Relaxed structures: HfTiWN3

In HfTiWN3, every W atom was replaced by V, Ru or Ta. Each began in the structure of HfTiWN3, and the atoms and the lattice relaxed within its symmetry.

HfTiWN3 (P3m1), unstable to distortion according to a learned potential, relaxed in PBE (GPAW):
{"group": "P3m1", "cell": {"a": 3.086, "c": 7.653}, "sites": [["Hf", "1b", "1/3", "2/3", 0.0044], ["N", "1a", 0, 0, 0.8264], ["N", "1b", "1/3", "2/3", 0.4961], ["N", "1c", "2/3", "1/3", 0.1781], ["Ti", "1a", 0, 0, 0.335], ["W", "1c", "2/3", "1/3", 0.66]]}
